AgBiBa6N2 (P-6m2)

AgBiBa6N2 was derived from LiBa3N (P63/mmc) by replacing Li by Bi, then replacing 50% of the Bi by Ag in an ordered pattern.

How was it computed?
The geometry is from PBEsol (VASP, 520 eV cutoff) under symmetry constraints. Values from the machine-learned potential PET-OMAD-S and r2SCAN+D3(BJ) (VASP) follow a separate relaxation.

Computing times, on virtual CPUs of a shared server
Method | k-points | One run
PBEsol (VASP) | 5×5×5 | 3.5 min on 4 CPUs
r2SCAN+D3(BJ) (VASP) | 5×5×5 | 3.1 min on 12 CPUs
HSE06 (VASP) | 3×3×3 | 6.9 min on 12 CPUs
PET-OMAD-S | n/a | under 1 s on 1 CPU
One run is the wall time to compute the 10-atom cell from scratch, at fixed geometry with those k-points, plus any analysis of its bands, orbitals and charges, which differs between methods.

A machine-learned potential finds that this structure, once disturbed, distorts and gains at least 7 meV per atom. The density of states is a broadened average over interpolated bands, and can be 20% or more from the value at the Fermi level itself. The orbitals' densities at the program's own Fermi level add up to more than the PBEsol density of states. Two such values in three are over 10% too low, and some by half.

What does the calculation predict?
Method | Formation energy (eV/atom) | Volume per atom (Å³) | Density of states within 0.4 eV of E_F (states/eV per atom)
PBEsol | −0.633 | 32.36 | 0.56
PET-OMAD-S | −0.563 | 33.57 | n/a
r2SCAN+D3(BJ) | −0.746 | 33.22 | 0.54

It has no band gap in PBEsol. In GPAW, PBEsol gives a formation energy of −0.570 eV/atom.

What is known of its stability?
At 0 K, local-orbital WC in the program SIESTA finds almost no stiffness against one strain.

Where are the atoms?
The crystal is hexagonal (P-6m2). Its primitive cell in POSCAR format:
AgBiBa6N2
1.0
7.5429 0 0
-3.7715 6.5324 0
0 0 6.568
Ag Bi N Ba
1 1 2 6
Direct
0.6667 0.3333 0.75
0.3333 0.6667 0.25
0 0 0.4973
0 0 0.0027
0.3167 0.1583 0.25
0.8417 0.6833 0.25
0.682 0.841 0.75
0.8417 0.1583 0.25
0.159 0.841 0.75
0.159 0.318 0.75